Trigonal AgCuAu3Sn3 from first principles

The starting structure is that of AuSn (P6_3/mmc), with 1/4 of the Sn replaced by Ag and 1/4 of the Au replaced by Cu in one ordered arrangement.

VASP relaxed the cell in r2SCAN, with PBE PAW potentials (Cu, Ag, Sn_d, Au), a 500 eV cutoff, Gaussian smearing of 0.1 eV. A copy was also relaxed with PBEsol (VASP) and the machine-learned potential PET-OMat-S.

Computing times, on virtual CPUs of a shared Intel Xeon server
Method | k-points | One run
r2SCAN (VASP) | 10×10×4 | not given
r2SCAN (GPAW) | 10×10×4 | 3.9 min on 8 CPUs
PBEsol (VASP) | 10×10×4 | not given
PET-OMat-S | n/a | under 1 s on 1 CPU
One run is the wall time to compute the 8-atom cell from scratch, at fixed geometry with those k-points, plus any analysis of its bands, orbitals and charges, which differs between methods.

The density of states is a broadened average over interpolated bands, and can be 20% or more from the value at the Fermi level itself.

The crystal is trigonal (P3m1). Its primitive cell in extended XYZ format, in Å:
8
Lattice="2.1141 0 3.6618 -4.2282 0 0 0 -10.9578 0" pbc="T T T"
Cu 0 -10.947 0
Ag -2.114 -6.905 1.221
Sn 0 -4.15 2.441
Sn -2.114 -1.177 1.221
Sn 0 -9.676 2.441
Au 0 -2.626 0
Au 0 -8.305 0
Au 0 -5.524 0

Formation energy (eV/atom): r2SCAN gives −0.046, PBEsol gives −0.085, PET-OMat-S gives −0.097
Volume per atom (Å³): r2SCAN gives 21.21, PBEsol gives 20.69, PET-OMat-S gives 21.96
Bulk modulus (GPa): PET-OMat-S gives 74
Density of states at E_F (states/eV per atom): r2SCAN gives 0.37, PBEsol gives 0.39

It has no band gap in r2SCAN.

At 0 K, PET-OMat-S finds no imaginary vibration in a supercell of 32 atoms.